Relaxed structures: WV2O6

In WV2O6, one W atom in 4 was replaced by Ag or Cd. All runs used one cell of 36 atoms, in which the atoms and the lattice relaxed.

Ag substituting for W in WV2O6 (P42/mnm), 1 in 4, spin-polarized, relaxed in PBEsol:
36
Lattice="-4.5899 4.5899 0.0001 -4.6394 -4.6394 0.0001 4.6145 0.0247 8.7634" pbc="T T T"
V -2.318 -2.318 1.358
O -3.694 -0.945 1.439
O -5.535 0.895 1.439
V -2.293 2.292 1.499
O -1.012 1.011 1.76
O -3.577 3.576 1.762
V 0.002 -0.002 2.847
O -3.224 -3.226 2.917
O -1.414 -1.416 2.917
V -4.614 -0.026 2.901
O -5.973 -1.385 3.026
O -3.255 1.333 3.026
W -2.32 -2.321 4.372
O -3.703 -0.937 4.36
O 0.912 -0.913 4.389
O -5.526 0.885 4.36
O -0.911 0.91 4.389
W -2.294 2.294 4.377
O -1.358 -1.36 5.723
O 1.359 1.357 5.723
V 0.001 -0.001 5.847
O -3.2 1.389 5.832
O -1.39 3.199 5.832
V -4.616 -0.025 5.903
O -1.037 -3.603 6.988
O -3.602 -1.038 6.988
V -2.32 -2.32 7.249
O 0.92 -0.921 7.31
O -0.92 0.919 7.311
V -2.297 2.293 7.391
O -1.393 -1.395 8.757
Ag -4.613 -0.027 8.756
W -0.001 0 8.756
O -3.139 1.45 8.756
O 1.394 1.393 8.756
O -1.45 3.139 8.756

Cd substituting for W in WV2O6 (P42/mnm), 1 in 4, spin-polarized, relaxed in PBEsol:
{"group": "Immm", "cell": {"a": 6.488, "b": 6.562, "c": 17.596}, "sites": [["Cd", "2a", 0, 0, 0], ["O", "4g", 0, 0.3211, 0], ["O", "4h", 0, 0.3005, 0.5], ["O", "8l", 0, 0.2943, 0.3276], ["O", "8l", 0, 0.3021, 0.168], ["O", "8m", 0.1994, 0, 0.4176], ["O", "8m", 0.1997, 0, 0.2517], ["O", "8m", 0.217, 0, 0.0999], ["V", "4i", 0, 0, 0.1649], ["V", "4i", 0, 0, 0.3337], ["V", "4j", 0, 0.5, 0.0806], ["V", "4j", 0, 0.5, 0.4141], ["W", "2c", 0, 0, 0.5], ["W", "4j", 0, 0.5, 0.2499]]}
